Relaxed structures: Sr4PSbICl

The Sb and I atoms of Sr4PSbICl were arranged in different patterns on the sites that they share. All patterns used one cell of 24 atoms with 6 of these sites, and the atoms and the lattice relaxed.

Sr4PSbICl (P-1), P2/m order, relaxed in r2SCAN (VASP):
{"group": "P-1", "cell": {"a": 4.649, "b": 8.104, "c": 8.106, "alpha": 110.36, "beta": 90.0, "gamma": 90.01}, "sites": [["Cl", "1e", 0.5, 0.5, 0], ["I", "1g", 0, 0.5, 0.5], ["P", "1f", 0.5, 0, 0.5], ["Sb", "1a", 0, 0, 0], ["Sr", "2i", 0.0001, 0.2128, 0.7332], ["Sr", "2i", 0.5, 0.7917, 0.7479]]}

Sr4PSbICl (P-1), P2/m order, relaxed in PBEsol (VASP):
{"group": "P-1", "cell": {"a": 4.588, "b": 7.978, "c": 8.001, "alpha": 110.36, "beta": 90.0, "gamma": 90.01}, "sites": [["Cl", "1e", 0.5, 0.5, 0], ["I", "1g", 0, 0.5, 0.5], ["P", "1f", 0.5, 0, 0.5], ["Sb", "1a", 0, 0, 0], ["Sr", "2i", 0.0001, 0.2146, 0.7337], ["Sr", "2i", 0.5, 0.789, 0.7475]]}

Sr4PSbICl (P1), relaxed in PBEsol (VASP):
24
Lattice="-2.698 4.5388 7.5314 -8.0501 -4.5386 0.0362 5.3795 -4.5859 7.5334" pbc="T T T"
I -5.421 -4.55 3.804
Cl -0.77 -2.362 3.799
Sb -5.307 -0.075 3.827
Cl -1.433 1.918 4.069
Sr -4.197 2.243 5.78
Sr -4.043 -6.809 5.926
Sr -4.404 -2.267 5.9
Sr 0.083 -0.052 5.862
Sr -7.911 -0.041 5.871
Sr 0.144 -4.485 5.959
Sb -2.681 -4.417 7.464
P 1.392 -2.201 7.493
P -6.647 2.25 7.523
P -6.834 -2.324 7.619
I -2.694 -0.102 7.712
Sr -1.127 -6.728 9.127
Sr -5.412 -4.468 9.15
Sr 2.608 -4.544 9.219
Sr -5.655 -0.043 9.174
Sr -1.294 2.382 9.22
Sr -0.957 -2.514 9.28
Cl -4.563 -2.142 11.136
I -0.018 0.025 11.243
Sb -5.359 -4.598 15.055

Sr4PSbICl (P-1), P-1 order, relaxed in PBEsol (VASP):
{"group": "P-1", "cell": {"a": 9.223, "b": 9.315, "c": 10.198, "alpha": 103.15, "beta": 103.06, "gamma": 90.43}, "sites": [["Cl", "1g", 0, 0.5, 0.5], ["Cl", "2i", 0.3309, 0.7612, 0.8105], ["I", "1h", 0.5, 0.5, 0.5], ["I", "2i", 0.3297, 0.3355, 0.8235], ["P", "1f", 0.5, 0, 0.5], ["P", "2i", 0.1772, 0.6548, 0.1689], ["Sb", "1b", 0, 0, 0.5], ["Sb", "2i", 0.1792, 0.1612, 0.1539], ["Sr", "2i", 0.0404, 0.1019, 0.8295], ["Sr", "2i", 0.0603, 0.5876, 0.8487], ["Sr", "2i", 0.2499, 0.7652, 0.4896], ["Sr", "2i", 0.2566, 0.214, 0.4805], ["Sr", "2i", 0.3951, 0.422, 0.1635], ["Sr", "2i", 0.3969, 0.9019, 0.1896]]}
